Relaxed structures: Sn2PbSi

In Sn2PbSi, one Pb atom in 8 was replaced by Ga, As or Sb. All runs used one cell of 32 atoms, in which the atoms and the lattice relaxed.

Ga substituting for Pb in Sn2PbSi (P21/m), 1 in 8, relaxed in r2SCAN:
32
Lattice="5.1907 0 7.3279 -2.641 8.8532 7.3601 -2.641 -8.8532 7.3601" pbc="T T T"
Sn 0.6 -0.923 2.198
Sn 0.495 -1.099 5.045
Sn 0.495 3.313 5.045
Si -0.675 -3.303 5.949
Si -0.676 1.107 5.936
Pb 3.21 -1.072 6.08
Pb -0.689 -3.336 8.637
Pb -0.663 1.107 8.617
Pb -0.689 5.549 8.637
Si 3.304 -1.097 8.756
Sn -2.041 -5.717 9.558
Sn 2.073 -3.302 9.573
Sn 2.084 1.107 9.577
Sn -2.19 -1.098 9.662
Sn -2.19 3.312 9.662
Sn 2.069 -3.337 12.412
Sn 2.062 1.107 12.417
Sn 2.069 5.55 12.412
Sn -2.182 -1.077 12.506
Sn -2.182 3.291 12.506
Si -3.316 -3.337 13.309
Pb 0.569 -5.567 13.44
Pb 0.566 -1.12 13.447
Pb 0.566 3.333 13.447
Si -3.348 1.107 13.474
Ga -3.299 1.107 15.915
Si 0.663 -5.542 16.116
Si 0.551 -1.073 16.125
Si 0.551 3.286 16.125
Sn -0.568 -3.338 16.933
Sn -0.786 1.107 16.882
Sn -0.538 1.107 19.731

Ga substituting for Pb in Sn2PbSi (P21/m), 1 in 8, relaxed in PBEsol:
32
Lattice="5.1748 0 7.2978 -2.634 8.8076 7.3307 -2.634 -8.8076 7.3307" pbc="T T T"
Sn 0.599 -0.913 2.188
Sn 0.488 -1.095 5.021
Sn 0.488 3.297 5.021
Si -0.673 -3.288 5.928
Si -0.675 1.101 5.911
Pb 3.192 -1.06 6.056
Pb -0.687 -3.317 8.606
Pb -0.655 1.101 8.583
Pb -0.687 5.519 8.606
Si 3.296 -1.094 8.722
Sn -2.035 -5.693 9.519
Sn 2.066 -3.285 9.533
Sn 2.082 1.101 9.538
Sn -2.187 -1.09 9.624
Sn -2.187 3.292 9.624
Sn 2.064 -3.327 12.362
Sn 2.054 1.101 12.367
Sn 2.064 5.529 12.362
Sn -2.177 -1.071 12.455
Sn -2.177 3.273 12.455
Si -3.307 -3.318 13.259
Pb 0.558 -5.545 13.387
Pb 0.561 -1.118 13.391
Si -3.336 1.101 13.422
Pb 0.561 3.32 13.391
Ga -3.283 1.101 15.852
Si 0.662 -5.512 16.053
Si 0.546 -1.066 16.059
Si 0.546 3.268 16.059
Sn -0.785 1.101 16.811
Sn -0.568 -3.32 16.864
Sn -0.53 1.101 19.646

As substituting for Pb in Sn2PbSi (P21/m), 1 in 8, relaxed in r2SCAN:
32
Lattice="5.212 0 7.3687 -2.6064 8.9234 7.3688 -2.6064 -8.9234 7.3688" pbc="T T T"
Sn 0.607 -1.053 2.182
Sn 0.527 -1.074 5.054
Sn 0.527 3.305 5.054
Si -0.646 -3.298 5.928
Si -0.656 1.115 5.944
Pb 3.237 -1.126 6.092
Pb -0.618 -3.265 8.623
Pb -0.646 1.115 8.637
Pb -0.618 5.496 8.623
Si 3.321 -1.077 8.762
Sn -1.999 -5.639 9.551
Sn 2.136 -3.3 9.624
Sn 2.111 1.115 9.614
Sn -2.19 -1.075 9.719
Sn -2.19 3.306 9.719
Sn 2.112 1.115 12.449
Sn 2.117 -3.34 12.456
Sn 2.117 5.571 12.456
Sn -2.13 -1.105 12.574
Sn -2.13 3.335 12.574
Si -3.252 -3.395 13.297
Pb 0.631 -5.567 13.46
Pb 0.637 -1.113 13.467
Si -3.3 1.115 13.505
Pb 0.637 3.344 13.467
As -3.268 1.115 15.976
Si 0.715 -5.615 16.131
Si 0.591 -1.115 16.145
Si 0.591 3.345 16.145
Sn -0.47 -3.392 16.992
Sn -0.614 1.115 16.989
Sn -0.507 1.115 19.863

As substituting for Pb in Sn2PbSi (P21/m), 1 in 8, relaxed in PBEsol:
32
Lattice="5.1934 0 7.3413 -2.5946 8.8816 7.3396 -2.5946 -8.8816 7.3396" pbc="T T T"
Sn 0.52 -1.068 5.021
Sn 0.52 3.289 5.021
Si -0.637 -3.277 5.914
Si -0.648 1.11 5.926
Si -0.637 5.497 5.914
Pb 3.215 -1.116 6.063
Pb -0.609 -3.23 8.598
Pb -0.633 1.11 8.608
Pb -0.609 5.45 8.598
Si 3.314 -1.072 8.723
Sn -1.984 -5.605 9.503
Sn -1.984 7.825 9.503
Sn 2.136 -3.281 9.59
Sn 2.114 1.11 9.581
Sn -2.196 -1.059 9.689
Sn -2.196 3.28 9.689
Sn 2.118 -3.332 12.409
Sn 2.112 1.11 12.403
Sn 2.118 5.552 12.409
Sn -2.124 -1.1 12.532
Sn -2.124 3.32 12.532
Pb 0.621 -5.545 13.403
Pb 0.635 -1.111 13.407
Pb 0.635 3.332 13.407
Si -3.28 1.11 13.462
As -3.244 1.11 15.923
Si 0.719 -5.589 16.063
Si 0.582 -1.11 16.074
Si 0.582 3.33 16.074
Sn -0.459 -3.38 16.929
Sn -0.611 1.11 16.921
Sn -0.491 1.11 19.782

Sb substituting for Pb in Sn2PbSi (P21/m), 1 in 8, relaxed in r2SCAN:
32
Lattice="5.2228 0 7.3968 -2.6266 8.9706 7.4075 -2.6266 -8.9706 7.4075" pbc="T T T"
Sn 0.525 -1.156 2.263
Sn 0.509 -1.097 5.126
Sn 0.509 3.34 5.126
Si -0.665 -3.337 5.965
Si -0.671 1.121 5.98
Pb 3.248 -1.142 6.123
Pb -0.632 -3.298 8.661
Pb -0.656 1.121 8.675
Pb -0.632 5.541 8.661
Si 3.28 -1.099 8.806
Si 3.28 3.342 8.806
Sn -2.102 -5.572 9.67
Sn 2.119 -3.338 9.67
Sn -2.175 -1.094 9.731
Sn 2.101 1.121 9.663
Sn -2.175 3.337 9.731
Sn 2.105 -3.353 12.512
Sn 2.104 1.121 12.506
Sn 2.105 5.596 12.512
Sn -2.134 -1.13 12.585
Sn -2.134 3.373 12.585
Si -3.291 -3.391 13.373
Si -3.31 1.121 13.428
Pb 0.621 -5.586 13.53
Pb 0.627 -1.115 13.53
Pb 0.627 3.357 13.53
Sb -3.297 1.121 16.082
Si 0.607 -1.134 16.217
Si 0.607 3.376 16.217
Sn -0.507 -3.39 17.078
Sn -0.522 1.121 17.091
Sn -0.554 1.121 19.956

Sb substituting for Pb in Sn2PbSi (P21/m), 1 in 8, relaxed in PBEsol:
32
Lattice="5.2031 0 7.3687 -2.6135 8.9306 7.3772 -2.6135 -8.9306 7.3772" pbc="T T T"
Sn 0.526 -1.157 2.246
Sn 0.504 -1.091 5.096
Sn 0.504 3.324 5.096
Si -0.656 -3.319 5.948
Si -0.663 1.116 5.961
Pb 3.228 -1.137 6.094
Pb -0.62 -3.27 8.631
Pb -0.643 1.116 8.646
Pb -0.62 5.502 8.631
Si 3.269 -1.094 8.766
Si 3.269 3.326 8.766
Sn -2.088 -5.541 9.623
Sn 2.119 -3.32 9.636
Sn 2.104 1.116 9.628
Sn -2.174 -1.083 9.696
Sn -2.174 3.315 9.696
Sn 2.104 -3.339 12.465
Sn -2.127 -1.125 12.537
Sn 2.103 1.116 12.459
Sn -2.127 3.358 12.537
Sn 2.104 5.572 12.465
Si -3.27 -3.379 13.325
Si -3.289 1.116 13.38
Pb 0.614 -5.561 13.472
Pb 0.623 -1.11 13.471
Pb 0.623 3.343 13.471
Sb -3.275 1.116 16.022
Si 0.6 -1.129 16.146
Si 0.6 3.361 16.146
Sn -0.494 -3.378 17.013
Sn -0.516 1.116 17.024
Sn -0.543 1.116 19.877
